Relaxed structures: YAl2N3

The amount of Zn in YAl2N3 was varied, by putting it in place of one Al atom in cells of 36, 24 and 12 atoms. In each cell the atoms and the lattice relaxed.

Zn substituting for Al in YAl2N3 (Cmc21), 8.33% Zn, spin-polarized, relaxed in PBEsol (VASP):
36
Lattice="0.0074 -5.7654 -5.1028 -5.089 2.8824 -5.0951 5.083 2.8702 -5.0961" pbc="T T T"
N -0.125 1.77 -13.065
N -3.109 -2.1 -10.933
N 3.141 -2.086 -10.91
N -1.983 0.774 -10.93
N 1.946 0.782 -10.798
N 0.006 -1.715 -10.567
N -0.001 4.092 -10.531
Y -0.016 1.778 -10.429
Al -1.762 -0.979 -10.271
Al 1.764 -0.993 -10.245
N -3.093 -3.761 -8.401
N 3.122 -3.681 -8.39
N -1.876 -0.753 -8.411
N 1.898 -0.826 -8.362
N -3.099 2.087 -8.388
N 3.128 2.061 -8.363
N 0.017 -4.121 -7.998
N 0.015 1.716 -7.987
Y 0.011 4.008 -7.851
Y -0.038 -1.819 -7.818
Zn -3.329 -1.901 -7.71
Al 3.26 -1.933 -7.707
Al 1.763 0.944 -7.722
Al -1.75 0.973 -7.717
N -1.947 0.784 -5.842
N 1.967 0.787 -5.841
N 0.004 -1.695 -5.425
Y 0.008 1.764 -5.299
Y 0.03 -4.011 -5.226
Al 1.782 -0.965 -5.164
Al -3.289 1.913 -5.165
Al 3.305 1.916 -5.16
Al -1.765 -0.958 -5.148
Y 0.017 -1.735 -2.738
Al -1.757 0.943 -2.589
Al 1.789 0.948 -2.604

Zn substituting for Al in YAl2N3 (Cmc21), 12.5% Zn, spin-polarized, relaxed in PBEsol (VASP):
24
Lattice="0.006 -5.772 -0.008 -5.0855 2.8913 0.0114 0.0149 -0.0143 -10.2173" pbc="T T T"
N -3.126 -3.746 -8.453
N -1.893 -0.739 -8.462
N -0.1 -3.965 -7.949
Y -0.005 -1.71 -7.837
Zn -3.299 -1.902 -7.707
Al -1.804 0.968 -7.7
N -1.984 0.768 -5.828
N -3.11 -2.109 -5.712
Y 0.011 -3.995 -5.38
N 0.007 -1.679 -5.428
Al -3.299 -3.87 -5.132
Al -1.762 -0.965 -5.131
N -3.104 -3.719 -3.254
N -1.939 -0.82 -3.253
N -5.065 -1.221 -2.942
Y -5.072 1.057 -2.752
Al -3.31 -1.946 -2.629
Al -1.735 0.941 -2.618
N -3.123 -2.088 -0.747
N -1.92 0.804 -0.742
N -5.071 1.175 -0.367
Al -3.289 -3.857 -0.109
Y -5.057 -1.118 -0.093
Al -1.757 -0.97 -0.11

Zn substituting for Al in YAl2N3 (Cmc21), 25% Zn, spin-polarized, relaxed in PBEsol (VASP):
12
Lattice="-0.0044 -0.0154 -5.0764 0.0067 -5.8133 -0.0172 -5.1399 2.9125 0.0043" pbc="T T T"
N -3.17 -3.817 -3.291
N -1.904 -0.764 -3.283
N -0.097 -4.021 -2.889
Y -0.012 -1.775 -2.742
Zn -3.381 -1.927 -2.645
Al -1.791 0.967 -2.589
N -1.969 0.788 -0.719
N -3.142 -2.123 -0.617
N -5.128 1.208 -0.35
Y -5.124 -1.114 -0.201
Al -3.332 -3.914 -0.089
Al -1.765 -0.972 -0.075
